Relaxed structures: Al4P3Sb

One point defect at a time was put into Al4P3Sb: Al vacancy (site 4 of 4); P-on-Al antisite (site 4 of 4); Al interstitial. The perfect cell has 32 atoms. Its lattice was held, and the atoms relaxed.

Al4P3Sb (Cm), relaxed in r2SCAN (VASP):
{"group": "Cm", "cell": {"a": 13.237, "b": 3.989, "c": 6.918, "beta": 99.98}, "sites": [["Al", "2a", 0.003, 0, 0.9787], ["Al", "2a", 0.0095, 0.5, 0.5275], ["Al", "2a", 0.2341, 0.5, 0.2446], ["Al", "2a", 0.2538, 0, 0.75], ["P", "2a", 0.1847, 0, 0.053], ["P", "2a", 0.1913, 0.5, 0.5706], ["P", "2a", 0.4377, 0, 0.8144], ["Sb", "2a", 0.4359, 0.5, 0.311]]}

A neutral Al vacancy (site 4 of 4) in Al4P3Sb (Cm), 32-atom cell, relaxed in r2SCAN (VASP):
31
Lattice="6.6182 -5.983 0.0021 5.4171 1.9943 6.815 -1.2012 -7.9773 6.8129" pbc="T T T"
Al 6.516 -5.979 0.162
P 0.604 -1.997 1.26
Al 2.967 -1.991 1.682
P 3.552 -3.983 2.905
Al 5.85 -7.989 3.17
Al 5.885 -3.992 3.174
Sb 6.666 -9.978 4.74
Sb 6.675 -1.962 4.694
Sb 6.646 -5.969 4.758
Al 2.667 -7.943 5.142
Al 9.285 -6.031 5.166
Al 2.673 -3.95 5.16
P 3.027 -9.973 6.431
P 3.081 -1.997 6.398
P 3.013 -5.956 6.468
P 9.63 -4.012 6.472
Al 5.329 -9.887 7.024
Al 5.311 -6.063 7.044
Al 5.311 -2.006 6.972
P 6.012 -11.949 8.062
P 6.14 -7.981 8.111
P 6.028 -4.006 8.073
Al 1.76 -5.943 8.54
Al 8.389 -4.03 8.553
P 2.324 -7.978 9.722
P 8.977 -10.008 9.767
P 8.984 -5.943 9.78
Al 4.67 -7.965 9.873
Al 4.642 -3.973 9.967
Sb 5.45 -6.03 11.523
Al 8.106 -10.002 11.952

A neutral Al vacancy (site 4 of 4) in Al4P3Sb (Cm), 32-atom cell, relaxed in PBEsol (VASP):
31
Lattice="6.6102 -5.9788 -0.0008 5.4075 1.9929 6.8032 -1.2023 -7.9713 6.8035" pbc="T T T"
Al 6.505 -5.978 0.16
P 0.6 -2.002 1.259
Al 2.965 -1.995 1.677
P 3.545 -3.987 2.907
Al 5.797 -7.964 3.154
Al 5.883 -3.983 3.165
Sb 6.664 -9.969 4.728
Sb 6.674 -1.955 4.697
Sb 6.654 -5.979 4.758
Al 2.685 -7.934 5.106
Al 9.298 -6.053 5.172
Al 2.691 -3.926 5.173
P 3.021 -9.961 6.415
P 3.015 -5.958 6.459
P 9.608 -4.012 6.457
P 2.992 -1.998 6.496
Al 5.323 -9.867 7.024
Al 5.263 -2.002 6.951
Al 5.314 -6.062 7.054
P 6.017 -11.943 8.041
P 6.225 -7.979 8.108
P 6.021 -3.994 8.056
Al 1.771 -5.928 8.543
Al 8.384 -4.049 8.558
P 8.905 -9.91 9.69
P 2.326 -7.975 9.711
P 8.914 -6.048 9.695
Al 4.679 -7.955 9.832
Al 4.59 -3.961 9.932
Sb 5.444 -6.004 11.494
Al 8.114 -9.998 11.913

A neutral P-on-Al antisite (site 4 of 4) in Al4P3Sb (Cm), 32-atom cell, relaxed in r2SCAN (VASP):
32
Lattice="6.6182 -5.983 0.0021 5.4171 1.9943 6.815 -1.2012 -7.9773 6.8129" pbc="T T T"
Al 6.537 -5.989 0.155
P 0.596 -1.999 1.267
Al 2.959 -1.996 1.701
P 3.576 -3.997 2.896
Al 5.909 -7.989 3.218
Al 5.923 -3.991 3.219
Sb 6.651 -9.969 4.698
Sb 6.631 -5.99 4.691
Sb 6.656 -2 4.694
Al 9.235 -5.981 5.109
Al 2.635 -3.994 5.11
Al 2.599 -7.964 5.182
P 3.092 -1.992 6.318
P 3.049 -9.965 6.462
P 3.045 -5.966 6.464
P 9.642 -4.014 6.464
Al 5.355 -1.99 6.943
Al 5.371 -9.976 6.967
Al 5.364 -5.97 6.965
P 6.019 -11.972 8.081
P 6.022 -7.971 8.11
P 6.009 -3.978 8.085
P 8.364 -7.976 8.529
Al 1.756 -5.981 8.512
Al 8.364 -3.991 8.515
P 2.369 -7.972 9.71
P 8.974 -10.024 9.799
P 8.962 -5.938 9.793
Al 4.711 -3.978 10.038
Al 4.713 -7.976 10.06
Sb 5.425 -5.973 11.518
Al 8.034 -9.984 11.998

A neutral P-on-Al antisite (site 4 of 4) in Al4P3Sb (Cm), 32-atom cell, relaxed in PBEsol (VASP):
32
Lattice="6.6102 -5.9788 -0.0008 5.4075 1.9929 6.8032 -1.2023 -7.9713 6.8035" pbc="T T T"
Al 6.524 -5.986 0.153
P 0.598 -1.997 1.261
Al 2.955 -1.994 1.698
P 3.567 -3.992 2.892
Al 5.893 -7.984 3.203
Al 5.914 -3.986 3.207
Sb 6.645 -9.963 4.685
Sb 6.621 -5.987 4.677
Sb 6.64 -1.998 4.691
Al 9.226 -5.975 5.097
Al 2.635 -3.995 5.107
Al 2.598 -7.957 5.172
P 3.052 -1.99 6.339
P 3.044 -9.955 6.454
P 3.042 -5.965 6.459
P 9.62 -4.011 6.453
Al 5.33 -1.988 6.938
Al 5.368 -9.966 6.955
Al 5.362 -5.969 6.956
P 6.013 -11.964 8.061
P 6.049 -7.966 8.091
P 5.998 -3.973 8.069
P 8.368 -7.971 8.509
Al 1.752 -5.979 8.502
Al 8.347 -3.987 8.503
P 2.369 -7.968 9.693
P 8.943 -10.008 9.772
P 8.936 -5.943 9.764
Al 4.717 -7.97 10.034
Al 4.69 -3.975 10.016
Sb 5.412 -5.965 11.5
Al 8.022 -9.974 11.98

A neutral Al interstitial in Al4P3Sb (Cm), 32-atom cell, relaxed in r2SCAN (VASP):
33
Lattice="6.6182 -5.983 0.0021 5.4171 1.9943 6.815 -1.2012 -7.9773 6.8129" pbc="T T T"
Al 6.565 -5.967 0.207
P 0.618 -1.99 1.344
Al 3.079 -1.995 1.556
P 3.571 -3.986 2.903
Al 5.705 -7.98 3.232
Al 5.92 -3.948 3.19
Al 1.672 -1.984 3.791
Sb 6.647 -10.026 4.709
Sb 6.614 -5.932 4.719
Sb 6.641 -1.995 4.733
Al 2.601 -7.975 5.145
Al 9.302 -5.895 5.202
Al 2.709 -4.061 5.197
P 3.102 -9.979 6.345
P 3.058 -6.037 6.48
P 9.677 -3.933 6.494
P 3.03 -1.983 6.457
Al 5.368 -9.964 6.988
Al 5.352 -6.011 7.01
Al 5.347 -1.992 6.996
P 6.05 -11.949 8.088
P 6.022 -7.993 8.1
P 6.011 -3.992 8.073
Al 8.367 -8.005 8.5
Al 1.783 -5.985 8.517
Al 8.356 -3.958 8.491
P 8.991 -9.977 9.726
P 2.373 -7.977 9.724
P 8.841 -5.976 9.704
Al 4.715 -4.031 10.011
Al 4.722 -7.986 10.051
Sb 5.42 -5.991 11.551
Al 8.046 -9.985 11.935

A neutral Al interstitial in Al4P3Sb (Cm), 32-atom cell, relaxed in PBEsol (VASP):
33
Lattice="6.6102 -5.9788 -0.0008 5.4075 1.9929 6.8032 -1.2023 -7.9713 6.8035" pbc="T T T"
Al 6.563 -5.966 0.225
P 0.626 -1.991 1.359
Al 3.081 -1.991 1.473
P 3.534 -3.939 2.911
Al 5.702 -7.983 3.238
Al 5.892 -3.938 3.19
Al 1.741 -1.985 3.789
Sb 6.667 -10.02 4.699
Sb 6.606 -5.933 4.704
Sb 6.633 -1.995 4.737
Al 2.594 -7.974 5.107
Al 9.284 -5.839 5.219
Al 2.726 -4.103 5.225
P 3.128 -9.972 6.283
P 2.996 -1.975 6.412
P 3.05 -6.079 6.494
P 9.664 -3.889 6.512
Al 5.38 -9.958 6.97
Al 5.35 -6.013 6.999
Al 5.314 -1.975 6.986
P 6.039 -11.938 8.085
P 6.009 -7.99 8.096
P 5.988 -3.982 8.05
Al 8.352 -7.997 8.471
Al 1.771 -6.003 8.522
Al 8.324 -3.922 8.49
P 8.978 -9.973 9.69
P 2.331 -8.011 9.722
P 8.819 -5.959 9.662
Al 4.689 -7.995 10.037
Al 4.707 -4.029 9.999
Sb 5.393 -5.998 11.537
Al 8.042 -9.979 11.892
